Monoclinic Ba3SrTe2Br4 from first principles

Ba3SrTe2Br4 was modelled from Sr2TeBr2 (R-3m) by replacing 75% of the Sr by Ba in an ordered pattern.

Our DFT code relaxed the cell in r2SCAN+D3(BJ), with our DFT code's soft PAW datasets, plane waves to 500 eV, Gaussian smearing of 0.02 eV. A copy was also relaxed with the hybrid HSE06+D3(BJ) (our DFT code).

Computing times, on virtual CPUs of a shared AMD EPYC server
Method | k-points | One run
r2SCAN+D3(BJ) (our DFT code) | 5×3×3 | 94 s on 1 CPU
r2SCAN+D3(BJ) (VASP) | 5×3×3 | not given
GLLB-SC (GPAW) | 5×3×3 | not given
r2SCAN0 (VASP) | 3×2×2 | not given
HSE06+D3(BJ) (our DFT code) | 4×2×2 | 2.9 min on 1 CPU
One run is the wall time to compute the 10-atom cell from scratch, at fixed geometry with those k-points, plus any analysis of its bands, orbitals and charges, which differs between methods. Semilocal runs correct the energies, forces and stresses of HSE06+D3(BJ) (our DFT code) for a coarse k-mesh, and a single run's time leaves them out.

Spin-orbit coupling is left out of the properties listed below, though the crystal holds Te. The formation energy's elemental references include the Br2 molecule. HSE06+D3(BJ) (our DFT code): In tests on layered crystals, this functional made a layer's own lattice about 1% too small, and put the layers about 3% too close. The HSE06+D3(BJ) k-mesh is coarse, which can put its gap about 0.05 eV off.

{"space_group": "Pm (No. 6)", "abc_angstrom": [8.447, 4.868, 10.315], "angles": [90, 106.03, 90], "sites": [["Br", "1a", 0.7611, 0, 0.3547], ["Br", "1b", 0.3048, 0.5, 0.3434], ["Br", "1a", 0.2091, 0, 0.637], ["Br", "1b", 0.7165, 0.5, 0.6446], ["Ba", "1b", 0.0996, 0.5, 0.7991], ["Ba", "1a", 0.5979, 0, 0.7958], ["Ba", "1b", 0.9075, 0.5, 0.2191], ["Sr", "1a", 0.3985, 0, 0.1939], ["Te", "1a", 0.0034, 0, 0.0079], ["Te", "1b", 0.5016, 0.5, 0.0046]]}

Method | Band gap (eV) | Formation energy (eV/atom) | Volume per atom (Å³) | Bulk modulus (GPa)
r2SCAN+D3(BJ) | 3.06 | −2.405 | 40.76 | n/a
HSE06+D3(BJ) | 3.42 | −2.368 | 38.57 | 20

In r2SCAN+D3(BJ) the gap is nearly direct in this ordered cell; the valence edge is mainly Te p. GLLB-SC in the program GPAW disagrees on the band gap, giving 4.95 eV. r2SCAN0 typically makes a semiconductor's gap 0.7 eV too wide. The hybrid r2SCAN0 in the program VASP disagrees on the band gap, giving 4.39 eV.

At 0 K, r2SCAN+D3(BJ) finds no imaginary vibration at the zone centre. Its r2SCAN+D3(BJ) energy of mixing from Sr2TeBr2 and Ba2TeBr2 in the R-3m structure is +4 meV/atom.